Relaxed structures: CdInAlO4

Biaxial strain was applied to CdInAlO4 in the (11-20) plane. Positive strain is tensile. Indices refer to the conventional cell of the ordered crystal (R3m). The atoms and the rest of the lattice relaxed, so that the only stress is the imposed one.

CdInAlO4 (R3m), -1.6% biaxial strain in the (11-20) plane, relaxed in PBEsol (VASP):
{"group": "Cm", "cell": {"a": 5.659, "b": 3.387, "c": 9.054, "beta": 102.03}, "sites": [["Al", "2a", 0.2141, 0, 0.6479], ["Cd", "2a", 0.2747, 0.5, 0.3343], ["In", "2a", 0.4915, 0.5, 0.9712], ["O", "2a", 0.1519, 0, 0.4416], ["O", "2a", 0.1977, 0.5, 0.0931], ["O", "2a", 0.2904, 0, 0.8584], ["O", "2a", 0.3796, 0.5, 0.6535]]}

CdInAlO4 (R3m), -0.8% biaxial strain in the (11-20) plane, relaxed in PBEsol (VASP):
{"group": "Cm", "cell": {"a": 5.705, "b": 3.352, "c": 9.128, "beta": 102.03}, "sites": [["Al", "2a", 0.2151, 0, 0.6478], ["Cd", "2a", 0.2764, 0.5, 0.3339], ["In", "2a", 0.4909, 0.5, 0.9713], ["O", "2a", 0.1496, 0, 0.4422], ["O", "2a", 0.1978, 0.5, 0.0935], ["O", "2a", 0.288, 0, 0.858], ["O", "2a", 0.3821, 0.5, 0.6534]]}

CdInAlO4 (R3m), +0.8% biaxial strain in the (11-20) plane, relaxed in PBEsol (VASP):
{"group": "Cm", "cell": {"a": 5.797, "b": 3.291, "c": 9.275, "beta": 102.03}, "sites": [["Al", "2a", 0.2834, 0.5, 0.3525], ["Cd", "2a", 0.2209, 0, 0.6668], ["In", "2a", 0.0099, 0, 0.0285], ["O", "2a", 0.1135, 0, 0.3469], ["O", "2a", 0.216, 0.5, 0.1427], ["O", "2a", 0.3019, 0, 0.9059], ["O", "2a", 0.3544, 0.5, 0.5568]]}

CdInAlO4 (R3m), +1.6% biaxial strain in the (11-20) plane, relaxed in PBEsol (VASP):
{"group": "Cm", "cell": {"a": 5.844, "b": 3.264, "c": 9.349, "beta": 102.03}, "sites": [["Al", "2a", 0.2827, 0.5, 0.3526], ["Cd", "2a", 0.2198, 0, 0.6669], ["In", "2a", 0.0102, 0, 0.0285], ["O", "2a", 0.1117, 0, 0.3471], ["O", "2a", 0.2176, 0.5, 0.143], ["O", "2a", 0.3018, 0, 0.9055], ["O", "2a", 0.3562, 0.5, 0.5564]]}

CdInAlO4 (R3m), +1.6% biaxial strain in the (11-20) plane, other dimensions held, relaxed in PBEsol (VASP):
{"group": "Cm", "cell": {"a": 5.844, "b": 3.321, "c": 9.349, "beta": 102.03}, "sites": [["Al", "2a", 0.2833, 0.5, 0.3525], ["Cd", "2a", 0.2208, 0, 0.6659], ["In", "2a", 0.0099, 0, 0.0287], ["O", "2a", 0.1138, 0, 0.3472], ["O", "2a", 0.2158, 0.5, 0.1427], ["O", "2a", 0.3022, 0, 0.9062], ["O", "2a", 0.3542, 0.5, 0.5568]]}
